Relaxed structures: CoCuSn3

In CoCuSn3, every Sn atom was replaced by Sb or Bi. Each began in the structure of CoCuSn3, and the atoms and the lattice relaxed within its symmetry.

CoCuSn3 (P63mc), relaxed in vdW-DF-C09 (SIESTA):
{"group": "P6_3mc", "cell": {"a": 4.21, "c": 12.662}, "sites": [["Co", "2b", "1/3", "2/3", 0.1484], ["Cu", "2b", "1/3", "2/3", 0.3456], ["Sn", "2a", 0, 0, 0.2399], ["Sn", "2b", "1/3", "2/3", 0.5799], ["Sn", "2b", "1/3", "2/3", 0.9362]]}

CoCuSb3 (P63mc), relaxed in PBEsol (VASP):
{"group": "P6_3mc", "cell": {"a": 4.224, "c": 12.783}, "sites": [["Co", "2b", "1/3", "2/3", 0.1424], ["Cu", "2b", "1/3", "2/3", 0.3452], ["Sb", "2a", 0, 0, 0.2428], ["Sb", "2b", "1/3", "2/3", 0.5853], ["Sb", "2b", "1/3", "2/3", 0.9342]]}

CoCuSb3 (P63mc), relaxed in vdW-DF-C09 (SIESTA):
{"group": "P6_3mc", "cell": {"a": 4.267, "c": 12.928}, "sites": [["Co", "2b", "1/3", "2/3", 0.142], ["Cu", "2b", "1/3", "2/3", 0.3429], ["Sb", "2a", 0, 0, 0.2443], ["Sb", "2b", "1/3", "2/3", 0.5861], ["Sb", "2b", "1/3", "2/3", 0.9346]]}

CoCuBi3 (P63mc), relaxed in PBEsol (VASP):
{"group": "P6_3mc", "cell": {"a": 4.43, "c": 13.047}, "sites": [["Bi", "2a", 0, 0, 0.2462], ["Bi", "2b", "1/3", "2/3", 0.5861], ["Bi", "2b", "1/3", "2/3", 0.9318], ["Co", "2b", "1/3", "2/3", 0.1446], ["Cu", "2b", "1/3", "2/3", 0.3412]]}

CoCuBi3 (P63mc), relaxed in vdW-DF-C09 (SIESTA):
{"group": "P6_3mc", "cell": {"a": 4.475, "c": 13.109}, "sites": [["Bi", "2a", 0, 0, 0.2472], ["Bi", "2b", "1/3", "2/3", 0.5862], ["Bi", "2b", "1/3", "2/3", 0.9321], ["Co", "2b", "1/3", "2/3", 0.1446], ["Cu", "2b", "1/3", "2/3", 0.34]]}

CoCuBi3 (P63mc), held on the lattice of CoCuSn3, relaxed in r2SCAN (VASP):
{"group": "P6_3mc", "cell": {"a": 4.198, "c": 12.658}, "sites": [["Bi", "2a", 0, 0, 0.2462], ["Bi", "2b", "1/3", "2/3", 0.5825], ["Bi", "2b", "1/3", "2/3", 0.9307], ["Co", "2b", "1/3", "2/3", 0.1465], ["Cu", "2b", "1/3", "2/3", 0.3441]]}

CoCuBi3 (P63mc), held on the lattice of CoCuSn3, relaxed in PBEsol (VASP):
{"group": "P6_3mc", "cell": {"a": 4.176, "c": 12.571}, "sites": [["Bi", "2a", 0, 0, 0.2463], ["Bi", "2b", "1/3", "2/3", 0.5825], ["Bi", "2b", "1/3", "2/3", 0.9303], ["Co", "2b", "1/3", "2/3", 0.1468], ["Cu", "2b", "1/3", "2/3", 0.3441]]}

CoCuBi3 (P63mc), held on the lattice of CoCuSn3, relaxed in vdW-DF-C09 (SIESTA):
{"group": "P6_3mc", "cell": {"a": 4.209, "c": 12.665}, "sites": [["Bi", "2a", 0, 0, 0.2469], ["Bi", "2b", "1/3", "2/3", 0.583], ["Bi", "2b", "1/3", "2/3", 0.9309], ["Co", "2b", "1/3", "2/3", 0.1469], ["Cu", "2b", "1/3", "2/3", 0.3424]]}
